Relaxed structures: CaIrPb2

Biaxial strain was applied to CaIrPb2 in the (001) plane. Positive strain is tensile. Indices refer to the conventional cell of the ordered crystal (Cmcm). The atoms and the rest of the lattice relaxed, so that the only stress is the imposed one.

CaIrPb2 (Cmcm), relaxed in r2SCAN:
{"group": "Cmcm", "cell": {"a": 4.383, "b": 11.061, "c": 8.007}, "sites": [["Ca", "4c", 0, 0.0702, 0.75], ["Ir", "4c", 0, 0.2115, 0.25], ["Pb", "8f", 0, 0.3563, 0.5454]]}

CaIrPb2 (Cmcm), relaxed in PBEsol:
{"group": "Cmcm", "cell": {"a": 4.363, "b": 10.948, "c": 7.959}, "sites": [["Ca", "4c", 0, 0.0705, 0.75], ["Ir", "4c", 0, 0.2119, 0.25], ["Pb", "8f", 0, 0.3569, 0.5455]]}

CaIrPb2 (Cmcm), relaxed in r2SCAN+rVV10:
{"group": "Cmcm", "cell": {"a": 4.363, "b": 11.0, "c": 7.949}, "sites": [["Ca", "4c", 0, 0.0704, 0.75], ["Ir", "4c", 0, 0.2113, 0.25], ["Pb", "8f", 0, 0.357, 0.545]]}

CaIrPb2 (Cmcm), relaxed in HSEsol:
{"group": "Cmcm", "cell": {"a": 4.328, "b": 10.899, "c": 7.922}, "sites": [["Ca", "4c", 0, 0.0697, 0.75], ["Ir", "4c", 0, 0.2121, 0.25], ["Pb", "8f", 0, 0.3558, 0.5458]]}

CaIrPb2 (Cmcm), relaxed in HSE06:
{"group": "Cmcm", "cell": {"a": 4.363, "b": 10.987, "c": 8.046}, "sites": [["Ca", "4c", 0, 0.0694, 0.75], ["Ir", "4c", 0, 0.2125, 0.25], ["Pb", "8f", 0, 0.355, 0.5464]]}

CaIrPb2 (Cmcm), -2% biaxial strain in the (001) plane, relaxed in r2SCAN:
{"group": "Cmcm", "cell": {"a": 4.296, "b": 10.839, "c": 8.232}, "sites": [["Ca", "4c", 0, 0.0695, 0.75], ["Ir", "4c", 0, 0.2153, 0.25], ["Pb", "8f", 0, 0.3564, 0.5465]]}

CaIrPb2 (Cmcm), -2% biaxial strain in the (001) plane, relaxed in PBEsol:
{"group": "Cmcm", "cell": {"a": 4.275, "b": 10.729, "c": 8.184}, "sites": [["Ca", "4c", 0, 0.0696, 0.75], ["Ir", "4c", 0, 0.216, 0.25], ["Pb", "8f", 0, 0.3569, 0.5468]]}

CaIrPb2 (Cmcm), -2% biaxial strain in the (001) plane, relaxed in HSEsol:
{"group": "Cmcm", "cell": {"a": 4.242, "b": 10.678, "c": 8.132}, "sites": [["Ca", "4c", 0, 0.0694, 0.75], ["Ir", "4c", 0, 0.2148, 0.25], ["Pb", "8f", 0, 0.3558, 0.5468]]}

CaIrPb2 (Cmcm), -2% biaxial strain in the (001) plane, relaxed in HSE06:
{"group": "Cmcm", "cell": {"a": 4.274, "b": 10.77, "c": 8.242}, "sites": [["Ca", "4c", 0, 0.0694, 0.75], ["Ir", "4c", 0, 0.2151, 0.25], ["Pb", "8f", 0, 0.3553, 0.5473]]}

CaIrPb2 (Cmcm), -1% biaxial strain in the (001) plane, relaxed in r2SCAN:
{"group": "Cmcm", "cell": {"a": 4.34, "b": 10.95, "c": 8.117}, "sites": [["Ca", "4c", 0, 0.0699, 0.75], ["Ir", "4c", 0, 0.2134, 0.25], ["Pb", "8f", 0, 0.3563, 0.5459]]}

CaIrPb2 (Cmcm), -1% biaxial strain in the (001) plane, relaxed in PBEsol:
{"group": "Cmcm", "cell": {"a": 4.319, "b": 10.838, "c": 8.067}, "sites": [["Ca", "4c", 0, 0.0701, 0.75], ["Ir", "4c", 0, 0.214, 0.25], ["Pb", "8f", 0, 0.357, 0.5462]]}

CaIrPb2 (Cmcm), -1% biaxial strain in the (001) plane, relaxed in HSEsol:
{"group": "Cmcm", "cell": {"a": 4.286, "b": 10.787, "c": 8.031}, "sites": [["Ca", "4c", 0, 0.0695, 0.75], ["Ir", "4c", 0, 0.2135, 0.25], ["Pb", "8f", 0, 0.3557, 0.5464]]}

CaIrPb2 (Cmcm), -1% biaxial strain in the (001) plane, relaxed in HSE06:
{"group": "Cmcm", "cell": {"a": 4.318, "b": 10.88, "c": 8.145}, "sites": [["Ca", "4c", 0, 0.0694, 0.75], ["Ir", "4c", 0, 0.214, 0.25], ["Pb", "8f", 0, 0.3552, 0.547]]}

CaIrPb2 (Cmcm), +1% biaxial strain in the (001) plane, relaxed in r2SCAN:
{"group": "Cmcm", "cell": {"a": 4.427, "b": 11.171, "c": 7.9}, "sites": [["Ca", "4c", 0, 0.0703, 0.75], ["Ir", "4c", 0, 0.2096, 0.25], ["Pb", "8f", 0, 0.3562, 0.5448]]}

CaIrPb2 (Cmcm), +1% biaxial strain in the (001) plane, relaxed in PBEsol:
{"group": "Cmcm", "cell": {"a": 4.406, "b": 11.057, "c": 7.853}, "sites": [["Ca", "4c", 0, 0.0707, 0.75], ["Ir", "4c", 0, 0.2099, 0.25], ["Pb", "8f", 0, 0.3569, 0.5449]]}

CaIrPb2 (Cmcm), +1% biaxial strain in the (001) plane, relaxed in HSEsol:
{"group": "Cmcm", "cell": {"a": 4.372, "b": 11.005, "c": 7.817}, "sites": [["Ca", "4c", 0, 0.0697, 0.75], ["Ir", "4c", 0, 0.2107, 0.25], ["Pb", "8f", 0, 0.356, 0.5451]]}

CaIrPb2 (Cmcm), +1% biaxial strain in the (001) plane, relaxed in HSE06:
{"group": "Cmcm", "cell": {"a": 4.405, "b": 11.099, "c": 7.941}, "sites": [["Ca", "4c", 0, 0.0692, 0.75], ["Ir", "4c", 0, 0.2111, 0.25], ["Pb", "8f", 0, 0.3551, 0.5457]]}

CaIrPb2 (Cmcm), +2% biaxial strain in the (001) plane, relaxed in r2SCAN:
{"group": "Cmcm", "cell": {"a": 4.471, "b": 11.282, "c": 7.794}, "sites": [["Ca", "4c", 0, 0.0701, 0.75], ["Ir", "4c", 0, 0.2077, 0.25], ["Pb", "8f", 0, 0.3562, 0.5441]]}

CaIrPb2 (Cmcm), +2% biaxial strain in the (001) plane, relaxed in PBEsol:
{"group": "Cmcm", "cell": {"a": 4.45, "b": 11.167, "c": 7.75}, "sites": [["Ca", "4c", 0, 0.0707, 0.75], ["Ir", "4c", 0, 0.2078, 0.25], ["Pb", "8f", 0, 0.3568, 0.5441]]}

CaIrPb2 (Cmcm), +2% biaxial strain in the (001) plane, relaxed in r2SCAN+rVV10:
{"group": "Cmcm", "cell": {"a": 4.45, "b": 11.221, "c": 7.734}, "sites": [["Ca", "4c", 0, 0.0706, 0.75], ["Ir", "4c", 0, 0.2074, 0.25], ["Pb", "8f", 0, 0.357, 0.5437]]}

CaIrPb2 (Cmcm), +2% biaxial strain in the (001) plane, relaxed in HSEsol:
{"group": "Cmcm", "cell": {"a": 4.415, "b": 11.114, "c": 7.726}, "sites": [["Ca", "4c", 0, 0.0695, 0.75], ["Ir", "4c", 0, 0.2093, 0.25], ["Pb", "8f", 0, 0.3559, 0.5445]]}

CaIrPb2 (Cmcm), +2% biaxial strain in the (001) plane, relaxed in HSE06:
{"group": "Cmcm", "cell": {"a": 4.448, "b": 11.209, "c": 7.848}, "sites": [["Ca", "4c", 0, 0.0689, 0.75], ["Ir", "4c", 0, 0.2096, 0.25], ["Pb", "8f", 0, 0.3549, 0.545]]}

CaIrPb2 (Cmcm), +2% biaxial strain in the (001) plane, other dimensions held, relaxed in r2SCAN:
{"group": "Cmcm", "cell": {"a": 4.471, "b": 11.282, "c": 8.007}, "sites": [["Ca", "4c", 0, 0.0698, 0.75], ["Ir", "4c", 0, 0.2102, 0.25], ["Pb", "8f", 0, 0.3544, 0.5458]]}

CaIrPb2 (Cmcm), +2% biaxial strain in the (001) plane, other dimensions held, relaxed in PBEsol:
{"group": "Cmcm", "cell": {"a": 4.45, "b": 11.167, "c": 7.959}, "sites": [["Ca", "4c", 0, 0.0702, 0.75], ["Ir", "4c", 0, 0.2105, 0.25], ["Pb", "8f", 0, 0.3551, 0.5459]]}

CaIrPb2 (Cmcm), +2% biaxial strain in the (001) plane, other dimensions held, relaxed in HSEsol:
{"group": "Cmcm", "cell": {"a": 4.415, "b": 11.114, "c": 7.922}, "sites": [["Ca", "4c", 0, 0.0689, 0.75], ["Ir", "4c", 0, 0.211, 0.25], ["Pb", "8f", 0, 0.354, 0.546]]}

CaIrPb2 (Cmcm), +2% biaxial strain in the (001) plane, other dimensions held, relaxed in HSE06:
{"group": "Cmcm", "cell": {"a": 4.448, "b": 11.209, "c": 8.047}, "sites": [["Ca", "4c", 0, 0.0687, 0.75], ["Ir", "4c", 0, 0.2116, 0.25], ["Pb", "8f", 0, 0.3532, 0.5467]]}
